Relaxed structures: Ti6O

Biaxial strain was applied to Ti6O in the (11-20) plane. Positive strain is tensile. The atoms and the rest of the lattice relaxed, so that the only stress is the imposed one.

Ti6O (P-31m), -1.2% biaxial strain in the (11-20) plane, relaxed in r2SCAN:
{"group": "C2/m", "cell": {"a": 5.156, "b": 8.734, "c": 4.669, "beta": 90.33}, "sites": [["O", "2a", 0, 0, 0], ["Ti", "4i", 0.1662, 0.5, 0.7425], ["Ti", "8j", 0.1609, 0.1661, 0.7389]]}

Ti6O (P-31m), -1.2% biaxial strain in the (11-20) plane, relaxed in PBEsol:
{"group": "C2/m", "cell": {"a": 5.107, "b": 8.645, "c": 4.634, "beta": 90.4}, "sites": [["O", "2a", 0, 0, 0], ["Ti", "4i", 0.1653, 0.5, 0.7433], ["Ti", "8j", 0.1613, 0.1665, 0.7396]]}

Ti6O (P-31m), -1.2% biaxial strain in the (11-20) plane, relaxed in HSE06:
{"group": "C2/m", "cell": {"a": 5.125, "b": 8.692, "c": 4.655, "beta": 90.24}, "sites": [["O", "2a", 0, 0, 0], ["Ti", "4i", 0.1672, 0.5, 0.7397], ["Ti", "8j", 0.1613, 0.1659, 0.7371]]}

Ti6O (P-31m), -2.4% biaxial strain in the (11-20) plane, relaxed in r2SCAN:
{"group": "C2/m", "cell": {"a": 5.209, "b": 8.627, "c": 4.613, "beta": 90.64}, "sites": [["O", "2a", 0, 0, 0], ["Ti", "4i", 0.1635, 0.5, 0.745], ["Ti", "8j", 0.1571, 0.1669, 0.7382]]}

Ti6O (P-31m), -2.4% biaxial strain in the (11-20) plane, relaxed in PBEsol:
{"group": "C2/m", "cell": {"a": 5.163, "b": 8.54, "c": 4.578, "beta": 90.77}, "sites": [["O", "2a", 0, 0, 0], ["Ti", "4i", 0.1627, 0.5, 0.7459], ["Ti", "8j", 0.1573, 0.1673, 0.739]]}

Ti6O (P-31m), -2.4% biaxial strain in the (11-20) plane, relaxed in HSE06:
{"group": "C2/m", "cell": {"a": 5.173, "b": 8.587, "c": 4.598, "beta": 90.44}, "sites": [["O", "2a", 0, 0, 0], ["Ti", "4i", 0.1646, 0.5, 0.7419], ["Ti", "8j", 0.1582, 0.1666, 0.7365]]}

Ti6O (P-31m), -3.6% biaxial strain in the (11-20) plane, relaxed in r2SCAN:
{"group": "C2/m", "cell": {"a": 5.268, "b": 8.521, "c": 4.556, "beta": 90.96}, "sites": [["O", "2a", 0, 0, 0], ["Ti", "4i", 0.1613, 0.5, 0.7476], ["Ti", "8j", 0.153, 0.1679, 0.7379]]}

Ti6O (P-31m), -3.6% biaxial strain in the (11-20) plane, relaxed in PBEsol:
{"group": "C2/m", "cell": {"a": 5.224, "b": 8.435, "c": 4.522, "beta": 91.09}, "sites": [["O", "2a", 0, 0, 0], ["Ti", "4i", 0.1609, 0.5, 0.7482], ["Ti", "8j", 0.1536, 0.1683, 0.7387]]}

Ti6O (P-31m), -3.6% biaxial strain in the (11-20) plane, relaxed in HSE06:
{"group": "C2/m", "cell": {"a": 5.224, "b": 8.481, "c": 4.542, "beta": 90.66}, "sites": [["O", "2a", 0, 0, 0], ["Ti", "4i", 0.1622, 0.5, 0.7443], ["Ti", "8j", 0.1559, 0.1671, 0.7361]]}

Ti6O (P-31m), -3.6% biaxial strain in the (11-20) plane, other dimensions held, relaxed in r2SCAN:
{"group": "C2/m", "cell": {"a": 5.104, "b": 8.521, "c": 4.556, "beta": 90.0}, "sites": [["O", "2a", 0, 0, 0], ["Ti", "4i", 0.1633, 0.5, 0.2557], ["Ti", "8j", 0.1597, 0.1674, 0.262]]}

Ti6O (P-31m), -3.6% biaxial strain in the (11-20) plane, other dimensions held, relaxed in PBEsol:
{"group": "C2/m", "cell": {"a": 5.052, "b": 8.435, "c": 4.522, "beta": 90.0}, "sites": [["O", "2a", 0, 0, 0], ["Ti", "4i", 0.1626, 0.5, 0.2549], ["Ti", "8j", 0.1604, 0.1679, 0.2611]]}

Ti6O (P-31m), -3.6% biaxial strain in the (11-20) plane, other dimensions held, relaxed in HSE06:
{"group": "C2/m", "cell": {"a": 5.079, "b": 8.481, "c": 4.542, "beta": 90.0}, "sites": [["O", "2a", 0, 0, 0], ["Ti", "4i", 0.1638, 0.5, 0.258], ["Ti", "8j", 0.1599, 0.1671, 0.2635]]}
